Computed properties of Cu2GaAlO4 (I-4)

This crystal was modelled from Ag2GaAlO4 (I-4) by replacing Ag by Cu.

The geometry is from r2SCAN (our DFT code, 500 eV cutoff) under symmetry constraints. Single-point runs followed with RPA@r2SCAN (VASP). Values from PBEsol (our DFT code) and the machine-learned potential SevenNet-0 follow a separate relaxation.

Computing times, on virtual CPUs of a shared AMD EPYC server
Method | k-points | One run
r2SCAN (our DFT code) | 10×10×10 | 1.9 min on 1 CPU
PBEsol (our DFT code) | 10×10×10 | 87 s on 1 CPU
r2SCAN (our DFT code, second run) | 10×10×10 | 62 s on 1 CPU
HSE06 (our DFT code) | 10×10×10 | 55 s on 12 CPUs
HSE12 (our DFT code) | 10×10×10 | 61 s on 12 CPUs
RPA@r2SCAN (VASP) | n/a | not given
SevenNet-0 | n/a | under 1 s on 1 CPU
One run is the wall time to compute the 8-atom cell from scratch, at fixed geometry with those k-points, plus any analysis of its bands, orbitals and charges, which differs between methods. The RPA's time for a cell covers about twenty starts of its program, on the primitive cell and several k-meshes, which count as one run.

A machine-learned potential finds that this structure, once disturbed, distorts and gains at least 15 meV per atom. The RPA's numerical error is about 5 meV per atom in a crystal with a clear gap and 15 in one without, or at times three times that, so it doesn't resolve smaller differences.

The crystal is tetragonal, I-4 (No. 82), with a = 4.597 Å, c = 8.567 Å. Its sites are O 8g (0.195, 0.257, 0.371); Al 2c (0, 1/2, 1/4); Ga 2b (0, 0, 1/2); Cu 2a (0, 0, 0), 2d (1/2, 0, 1/4). Al has 4 O at 1.77 Å; Ga has 4 O at 1.85 Å; Cu has 4 O at 2.10 to 2.11 Å.

At 0 K, r2SCAN finds it unstable, with imaginary vibration at the zone centre (down to 85i cm⁻¹).

Method | Formation energy (eV/atom) | Volume per atom (Å³)
r2SCAN | −1.704 | 11.32
PBEsol | −1.542 | 11.23
RPA@r2SCAN | −1.790 | n/a
SevenNet-0 | −1.546 | 11.73

It has no band gap in r2SCAN.

A sample of this composition has been made, with a cell that fits Pna21 (Nagatani, 2019).